Relaxed structures: Cd5HgSe4Te2

In Cd5HgSe4Te2, every Cd atom was replaced by Mg or Pb. Each began in the structure of Cd5HgSe4Te2, and the atoms and the lattice relaxed within its symmetry.

Cd5HgSe4Te2 (P3m1), relaxed in r2SCAN+rVV10 (VASP):
{"group": "P3m1", "cell": {"a": 4.424, "c": 21.693}, "sites": [["Cd", "1a", 0, 0, 0.1704], ["Cd", "1a", 0, 0, 0.4892], ["Cd", "1c", "2/3", "1/3", 0.0114], ["Cd", "1c", "2/3", "1/3", 0.3297], ["Cd", "1c", "2/3", "1/3", 0.6696], ["Hg", "1a", 0, 0, 0.8312], ["Se", "1a", 0, 0, 0.2927], ["Se", "1c", "2/3", "1/3", 0.1333], ["Se", "1c", "2/3", "1/3", 0.452], ["Se", "1c", "2/3", "1/3", 0.7916], ["Te", "1a", 0, 0, 0.6194], ["Te", "1a", 0, 0, 0.9612]]}

Cd5HgSe4Te2 (P3m1), relaxed in HSE06 (our DFT code):
{"group": "P3m1", "cell": {"a": 4.448, "c": 21.794}, "sites": [["Cd", "1a", 0, 0, 0.1702], ["Cd", "1a", 0, 0, 0.4895], ["Cd", "1c", "2/3", "1/3", 0.0109], ["Cd", "1c", "2/3", "1/3", 0.3298], ["Cd", "1c", "2/3", "1/3", 0.6699], ["Hg", "1a", 0, 0, 0.831], ["Se", "1a", 0, 0, 0.2925], ["Se", "1c", "2/3", "1/3", 0.1329], ["Se", "1c", "2/3", "1/3", 0.4521], ["Se", "1c", "2/3", "1/3", 0.792], ["Te", "1a", 0, 0, 0.62], ["Te", "1a", 0, 0, 0.961]]}

Mg5HgSe4Te2 (P3m1), relaxed in r2SCAN (our DFT code):
{"group": "P3m1", "cell": {"a": 4.365, "c": 21.202}, "sites": [["Hg", "1a", 0, 0, 0.8324], ["Mg", "1a", 0, 0, 0.1722], ["Mg", "1a", 0, 0, 0.4844], ["Mg", "1c", "2/3", "1/3", 0.0156], ["Mg", "1c", "2/3", "1/3", 0.3285], ["Mg", "1c", "2/3", "1/3", 0.6669], ["Se", "1a", 0, 0, 0.2935], ["Se", "1c", "2/3", "1/3", 0.1371], ["Se", "1c", "2/3", "1/3", 0.4499], ["Se", "1c", "2/3", "1/3", 0.7889], ["Te", "1a", 0, 0, 0.6166], ["Te", "1a", 0, 0, 0.9658]]}

Mg5HgSe4Te2 (P3m1), relaxed in r2SCAN+rVV10 (VASP):
{"group": "P3m1", "cell": {"a": 4.345, "c": 21.127}, "sites": [["Hg", "1a", 0, 0, 0.8324], ["Mg", "1a", 0, 0, 0.1725], ["Mg", "1a", 0, 0, 0.4842], ["Mg", "1c", "2/3", "1/3", 0.016], ["Mg", "1c", "2/3", "1/3", 0.3286], ["Mg", "1c", "2/3", "1/3", 0.6666], ["Se", "1a", 0, 0, 0.2938], ["Se", "1c", "2/3", "1/3", 0.1374], ["Se", "1c", "2/3", "1/3", 0.4499], ["Se", "1c", "2/3", "1/3", 0.7884], ["Te", "1a", 0, 0, 0.6162], ["Te", "1a", 0, 0, 0.9658]]}

Mg5HgSe4Te2 (P3m1), relaxed in LDA (CP2K):
{"group": "P3m1", "cell": {"a": 4.33, "c": 21.053}, "sites": [["Hg", "1a", 0, 0, 0.8312], ["Mg", "1a", 0, 0, 0.1719], ["Mg", "1a", 0, 0, 0.4845], ["Mg", "1c", "2/3", "1/3", 0.0152], ["Mg", "1c", "2/3", "1/3", 0.3281], ["Mg", "1c", "2/3", "1/3", 0.6683], ["Se", "1a", 0, 0, 0.2935], ["Se", "1c", "2/3", "1/3", 0.1369], ["Se", "1c", "2/3", "1/3", 0.4498], ["Se", "1c", "2/3", "1/3", 0.7906], ["Te", "1a", 0, 0, 0.6172], ["Te", "1a", 0, 0, 0.9645]]}

Pb5HgSe4Te2 (P-6m2), unstable to distortion according to a learned potential, relaxed in r2SCAN (our DFT code):
{"group": "P-6m2", "cell": {"a": 5.288, "c": 18.444}, "sites": [["Hg", "1b", 0, 0, 0.5], ["Pb", "1e", "2/3", "1/3", 0], ["Pb", "2g", 0, 0, 0.1632], ["Pb", "2i", "2/3", "1/3", 0.3406], ["Se", "1a", 0, 0, 0], ["Se", "1f", "2/3", "1/3", 0.5], ["Se", "2i", "2/3", "1/3", 0.1671], ["Te", "2g", 0, 0, 0.3432]]}

Pb5HgSe4Te2 (P-6m2), unstable to distortion according to a learned potential, relaxed in PBEsol (our DFT code):
{"group": "P-6m2", "cell": {"a": 5.226, "c": 18.242}, "sites": [["Hg", "1b", 0, 0, 0.5], ["Pb", "1e", "2/3", "1/3", 0], ["Pb", "2g", 0, 0, 0.1635], ["Pb", "2i", "2/3", "1/3", 0.3392], ["Se", "1a", 0, 0, 0], ["Se", "1f", "2/3", "1/3", 0.5], ["Se", "2i", "2/3", "1/3", 0.168], ["Te", "2g", 0, 0, 0.3428]]}

Pb5HgSe4Te2 (P-6m2), unstable to distortion according to a learned potential, relaxed in HSE06 (our DFT code):
{"group": "P-6m2", "cell": {"a": 5.292, "c": 18.462}, "sites": [["Hg", "1b", 0, 0, 0.5], ["Pb", "1e", "2/3", "1/3", 0], ["Pb", "2g", 0, 0, 0.1633], ["Pb", "2i", "2/3", "1/3", 0.3421], ["Se", "1a", 0, 0, 0], ["Se", "1f", "2/3", "1/3", 0.5], ["Se", "2i", "2/3", "1/3", 0.1668], ["Te", "2g", 0, 0, 0.3432]]}

Pb5HgSe4Te2 (P-6m2), unstable to distortion according to a learned potential, relaxed in LDA (CP2K):
{"group": "P-6m2", "cell": {"a": 5.139, "c": 18.032}, "sites": [["Hg", "1b", 0, 0, 0.5], ["Pb", "1e", "2/3", "1/3", 0], ["Pb", "2g", 0, 0, 0.1625], ["Pb", "2i", "2/3", "1/3", 0.3384], ["Se", "1a", 0, 0, 0], ["Se", "1f", "2/3", "1/3", 0.5], ["Se", "2i", "2/3", "1/3", 0.1681], ["Te", "2g", 0, 0, 0.3408]]}
